Relaxed structures: TiAu2

In TiAu2, one Au atom in 18 was replaced by Mg, Si or W. All runs used one cell of 27 atoms, in which the atoms and the lattice relaxed.

Mg substituting for Au in TiAu2 (I4/mmm), 1 in 18, spin-polarized, relaxed in r2SCAN:
{"group": "I4mm", "cell": {"a": 10.299, "c": 8.632}, "sites": [["Au", "2a", 0, 0, 0.9795], ["Au", "8c", 0.1606, 0.1606, 0.4977], ["Au", "8c", 0.1679, 0.1679, 0.1647], ["Au", "8d", 0, 0.3267, 0.6738], ["Au", "8d", 0, 0.3382, 0.002], ["Mg", "2a", 0, 0, 0.6593], ["Ti", "2a", 0, 0, 0.3134], ["Ti", "8c", 0.1728, 0.1728, 0.84], ["Ti", "8d", 0, 0.3327, 0.3338]]}

Mg substituting for Au in TiAu2 (I4/mmm), 1 in 18, spin-polarized, relaxed in PBEsol:
{"group": "I4mm", "cell": {"a": 10.239, "c": 8.514}, "sites": [["Au", "2a", 0, 0, 0.9823], ["Au", "8c", 0.1615, 0.1615, 0.4979], ["Au", "8c", 0.1677, 0.1677, 0.1648], ["Au", "8d", 0, 0.3273, 0.6727], ["Au", "8d", 0, 0.3378, 0.0021], ["Mg", "2a", 0, 0, 0.66], ["Ti", "2a", 0, 0, 0.3142], ["Ti", "8c", 0.1718, 0.1718, 0.8391], ["Ti", "8d", 0, 0.333, 0.3343]]}

Si substituting for Au in TiAu2 (I4/mmm), 1 in 18, spin-polarized, relaxed in r2SCAN:
{"group": "I4mm", "cell": {"a": 10.232, "c": 8.676}, "sites": [["Au", "2a", 0, 0, 0.0167], ["Au", "8c", 0.1688, 0.1688, 0.4983], ["Au", "8c", 0.1717, 0.1717, 0.1758], ["Au", "8d", 0, 0.3305, 0.996], ["Au", "8d", 0, 0.3385, 0.6697], ["Si", "2a", 0, 0, 0.6335], ["Ti", "2a", 0, 0, 0.3327], ["Ti", "8c", 0.1508, 0.1508, 0.8299], ["Ti", "8d", 0, 0.3316, 0.3345]]}

Si substituting for Au in TiAu2 (I4/mmm), 1 in 18, spin-polarized, relaxed in PBEsol (doubtful: this method may have relaxed the cell to another structure than the given one):
{"group": "I4mm", "cell": {"a": 10.179, "c": 8.544}, "sites": [["Au", "2a", 0, 0, 0.0161], ["Au", "8c", 0.1627, 0.1627, 0.4985], ["Au", "8c", 0.1716, 0.1716, 0.1709], ["Au", "8d", 0, 0.3312, 0.9939], ["Au", "8d", 0, 0.3384, 0.6659], ["Si", "2a", 0, 0, 0.6874], ["Ti", "2a", 0, 0, 0.3295], ["Ti", "8c", 0.1561, 0.1561, 0.8307], ["Ti", "8d", 0, 0.3319, 0.3319]]}

W substituting for Au in TiAu2 (I4/mmm), 1 in 18, spin-polarized, relaxed in r2SCAN:
{"group": "I4mm", "cell": {"a": 10.266, "c": 8.627}, "sites": [["Au", "2a", 0, 0, 0.0114], ["Au", "8c", 0.1664, 0.1664, 0.496], ["Au", "8c", 0.1702, 0.1702, 0.1719], ["Au", "8d", 0, 0.3325, 0.9955], ["Au", "8d", 0, 0.3348, 0.669], ["Ti", "2a", 0, 0, 0.3343], ["Ti", "8c", 0.1562, 0.1562, 0.8292], ["Ti", "8d", 0, 0.3307, 0.3324], ["W", "2a", 0, 0, 0.678]]}

W substituting for Au in TiAu2 (I4/mmm), 1 in 18, spin-polarized, relaxed in PBEsol:
{"group": "I4mm", "cell": {"a": 10.199, "c": 8.541}, "sites": [["Au", "2a", 0, 0, 0.0122], ["Au", "8c", 0.1654, 0.1654, 0.4957], ["Au", "8c", 0.1692, 0.1692, 0.1717], ["Au", "8d", 0, 0.332, 0.9961], ["Au", "8d", 0, 0.3352, 0.6679], ["Ti", "2a", 0, 0, 0.3344], ["Ti", "8c", 0.1569, 0.1569, 0.8288], ["Ti", "8d", 0, 0.3325, 0.3328], ["W", "2a", 0, 0, 0.6814]]}
